Relaxed structures: HfSTe

A uniaxial stress strained HfSTe along [11-20]. Positive strain is tensile. Indices refer to the conventional cell of the ordered crystal (P3m1). The atoms and the rest of the lattice relaxed, so that the only stress is the imposed one.

HfSTe (P3m1), -2% uniaxial strain along [11-20], relaxed in PBE+D3(BJ) (VASP):
{"group": "Cm", "cell": {"a": 6.489, "b": 3.66, "c": 6.268, "beta": 90.45}, "sites": [["Hf", "2a", 0.0004, 0, 0.0311], ["S", "2a", 0.3329, 0, 0.2451], ["Te", "2a", 0.1667, 0.5, 0.7238]]}

HfSTe (P3m1), -1% uniaxial strain along [11-20], relaxed in PBE+D3(BJ) (VASP):
{"group": "Cm", "cell": {"a": 6.479, "b": 3.697, "c": 6.254, "beta": 90.22}, "sites": [["Hf", "2a", 0.0002, 0, 0.0312], ["S", "2a", 0.3331, 0, 0.2443], ["Te", "2a", 0.1667, 0.5, 0.7245]]}

HfSTe (P3m1), +1% uniaxial strain along [11-20], relaxed in PBE+D3(BJ) (VASP):
{"group": "Cm", "cell": {"a": 6.457, "b": 3.772, "c": 6.23, "beta": 90.22}, "sites": [["Hf", "2a", 0.0003, 0, 0.0316], ["S", "2a", 0.1664, 0.5, 0.2425], ["Te", "2a", 0.3333, 0, 0.7259]]}

HfSTe (P3m1), +2% uniaxial strain along [11-20], relaxed in PBE+D3(BJ) (VASP):
{"group": "Cm", "cell": {"a": 6.446, "b": 3.809, "c": 6.217, "beta": 90.47}, "sites": [["Hf", "2a", 0.0006, 0, 0.0318], ["S", "2a", 0.1663, 0.5, 0.2417], ["Te", "2a", 0.3331, 0, 0.7265]]}

HfSTe (P3m1), +2% uniaxial strain along [11-20], other dimensions held, relaxed in PBE+D3(BJ) (VASP):
{"group": "Cm", "cell": {"a": 6.468, "b": 3.809, "c": 6.242, "beta": 90.0}, "sites": [["Hf", "2a", 0.0004, 0, 0.0318], ["S", "2a", 0.1649, 0.5, 0.2404], ["Te", "2a", 0.3348, 0, 0.7279]]}
